Relaxed structures: HgZnS2

Biaxial strain was applied to HgZnS2 in the (0001) plane. Positive strain is tensile. Indices refer to the conventional cell of the ordered crystal (P3m1). The atoms and the rest of the lattice relaxed, so that the only stress is the imposed one.

HgZnS2 (P3m1), relaxed in TPSS (VASP):
{"group": "P3m1", "cell": {"a": 4.006, "c": 33.388}, "sites": [["Hg", "1a", 0, 0, 0.2145], ["Hg", "1a", 0, 0, 0.8881], ["Hg", "1b", "1/3", "2/3", 0.5057], ["Hg", "1b", "1/3", "2/3", 0.9968], ["Hg", "1c", "2/3", "1/3", 0.1056], ["S", "1a", 0, 0, 0.2909], ["S", "1a", 0, 0, 0.6732], ["S", "1a", 0, 0, 0.9641], ["S", "1b", "1/3", "2/3", 0.0727], ["S", "1b", "1/3", "2/3", 0.3821], ["S", "1b", "1/3", "2/3", 0.582], ["S", "1b", "1/3", "2/3", 0.8557], ["S", "1c", "2/3", "1/3", 0.1815], ["S", "1c", "2/3", "1/3", 0.4732], ["S", "1c", "2/3", "1/3", 0.7648], ["Zn", "1a", 0, 0, 0.6031], ["Zn", "1b", "1/3", "2/3", 0.312], ["Zn", "1b", "1/3", "2/3", 0.786], ["Zn", "1c", "2/3", "1/3", 0.4033], ["Zn", "1c", "2/3", "1/3", 0.6947]]}

HgZnS2 (P3m1), -1% biaxial strain in the (0001) plane, relaxed in LDA (VASP):
{"group": "P3m1", "cell": {"a": 3.867, "c": 32.924}, "sites": [["Hg", "1a", 0, 0, 0.2153], ["Hg", "1a", 0, 0, 0.8888], ["Hg", "1b", "1/3", "2/3", 0.5065], ["Hg", "1b", "1/3", "2/3", 0.9977], ["Hg", "1c", "2/3", "1/3", 0.1064], ["S", "1a", 0, 0, 0.2906], ["S", "1a", 0, 0, 0.6729], ["S", "1a", 0, 0, 0.9635], ["S", "1b", "1/3", "2/3", 0.0722], ["S", "1b", "1/3", "2/3", 0.3818], ["S", "1b", "1/3", "2/3", 0.5817], ["S", "1b", "1/3", "2/3", 0.8551], ["S", "1c", "2/3", "1/3", 0.1811], ["S", "1c", "2/3", "1/3", 0.4728], ["S", "1c", "2/3", "1/3", 0.7643], ["Zn", "1a", 0, 0, 0.6032], ["Zn", "1b", "1/3", "2/3", 0.3122], ["Zn", "1b", "1/3", "2/3", 0.7859], ["Zn", "1c", "2/3", "1/3", 0.4035], ["Zn", "1c", "2/3", "1/3", 0.6947]]}

HgZnS2 (P3m1), -2% biaxial strain in the (0001) plane, relaxed in LDA (VASP):
{"group": "P3m1", "cell": {"a": 3.828, "c": 33.183}, "sites": [["Hg", "1a", 0, 0, 0.216], ["Hg", "1a", 0, 0, 0.8892], ["Hg", "1b", "1/3", "2/3", 0.507], ["Hg", "1b", "1/3", "2/3", 0.9982], ["Hg", "1c", "2/3", "1/3", 0.1071], ["S", "1a", 0, 0, 0.2904], ["S", "1a", 0, 0, 0.6724], ["S", "1a", 0, 0, 0.963], ["S", "1b", "1/3", "2/3", 0.0718], ["S", "1b", "1/3", "2/3", 0.3815], ["S", "1b", "1/3", "2/3", 0.5814], ["S", "1b", "1/3", "2/3", 0.8544], ["S", "1c", "2/3", "1/3", 0.1808], ["S", "1c", "2/3", "1/3", 0.4724], ["S", "1c", "2/3", "1/3", 0.7637], ["Zn", "1a", 0, 0, 0.6034], ["Zn", "1b", "1/3", "2/3", 0.3126], ["Zn", "1b", "1/3", "2/3", 0.7859], ["Zn", "1c", "2/3", "1/3", 0.4038], ["Zn", "1c", "2/3", "1/3", 0.6948]]}

HgZnS2 (P3m1), -3% biaxial strain in the (0001) plane, relaxed in LDA (VASP):
{"group": "P3m1", "cell": {"a": 3.789, "c": 33.449}, "sites": [["Hg", "1a", 0, 0, 0.2166], ["Hg", "1a", 0, 0, 0.8896], ["Hg", "1b", "1/3", "2/3", 0.5076], ["Hg", "1b", "1/3", "2/3", 0.9987], ["Hg", "1c", "2/3", "1/3", 0.1076], ["S", "1a", 0, 0, 0.2903], ["S", "1a", 0, 0, 0.672], ["S", "1a", 0, 0, 0.9625], ["S", "1b", "1/3", "2/3", 0.0714], ["S", "1b", "1/3", "2/3", 0.3813], ["S", "1b", "1/3", "2/3", 0.5811], ["S", "1b", "1/3", "2/3", 0.8538], ["S", "1c", "2/3", "1/3", 0.1806], ["S", "1c", "2/3", "1/3", 0.472], ["S", "1c", "2/3", "1/3", 0.7632], ["Zn", "1a", 0, 0, 0.6037], ["Zn", "1b", "1/3", "2/3", 0.313], ["Zn", "1b", "1/3", "2/3", 0.786], ["Zn", "1c", "2/3", "1/3", 0.4041], ["Zn", "1c", "2/3", "1/3", 0.6949]]}

HgZnS2 (P3m1), -3% biaxial strain in the (0001) plane, relaxed in TPSS (VASP):
{"group": "P3m1", "cell": {"a": 3.885, "c": 34.174}, "sites": [["Hg", "1a", 0, 0, 0.2166], ["Hg", "1a", 0, 0, 0.8894], ["Hg", "1b", "1/3", "2/3", 0.5074], ["Hg", "1b", "1/3", "2/3", 0.9985], ["Hg", "1c", "2/3", "1/3", 0.1075], ["S", "1a", 0, 0, 0.2905], ["S", "1a", 0, 0, 0.672], ["S", "1a", 0, 0, 0.9625], ["S", "1b", "1/3", "2/3", 0.0715], ["S", "1b", "1/3", "2/3", 0.3814], ["S", "1b", "1/3", "2/3", 0.5812], ["S", "1b", "1/3", "2/3", 0.8537], ["S", "1c", "2/3", "1/3", 0.1807], ["S", "1c", "2/3", "1/3", 0.4721], ["S", "1c", "2/3", "1/3", 0.7631], ["Zn", "1a", 0, 0, 0.6038], ["Zn", "1b", "1/3", "2/3", 0.3133], ["Zn", "1b", "1/3", "2/3", 0.7859], ["Zn", "1c", "2/3", "1/3", 0.4042], ["Zn", "1c", "2/3", "1/3", 0.6949]]}

HgZnS2 (P3m1), -3% biaxial strain in the (0001) plane, other dimensions held, relaxed in LDA (VASP):
{"group": "P3m1", "cell": {"a": 3.789, "c": 32.666}, "sites": [["Hg", "1a", 0, 0, 0.2165], ["Hg", "1a", 0, 0, 0.8888], ["Hg", "1b", "1/3", "2/3", 0.5073], ["Hg", "1b", "1/3", "2/3", 0.9981], ["Hg", "1c", "2/3", "1/3", 0.1073], ["S", "1a", 0, 0, 0.2911], ["S", "1a", 0, 0, 0.6726], ["S", "1a", 0, 0, 0.9627], ["S", "1b", "1/3", "2/3", 0.0718], ["S", "1b", "1/3", "2/3", 0.3819], ["S", "1b", "1/3", "2/3", 0.5818], ["S", "1b", "1/3", "2/3", 0.8538], ["S", "1c", "2/3", "1/3", 0.1811], ["S", "1c", "2/3", "1/3", 0.4724], ["S", "1c", "2/3", "1/3", 0.7635], ["Zn", "1a", 0, 0, 0.6034], ["Zn", "1b", "1/3", "2/3", 0.3127], ["Zn", "1b", "1/3", "2/3", 0.7851], ["Zn", "1c", "2/3", "1/3", 0.4036], ["Zn", "1c", "2/3", "1/3", 0.6944]]}
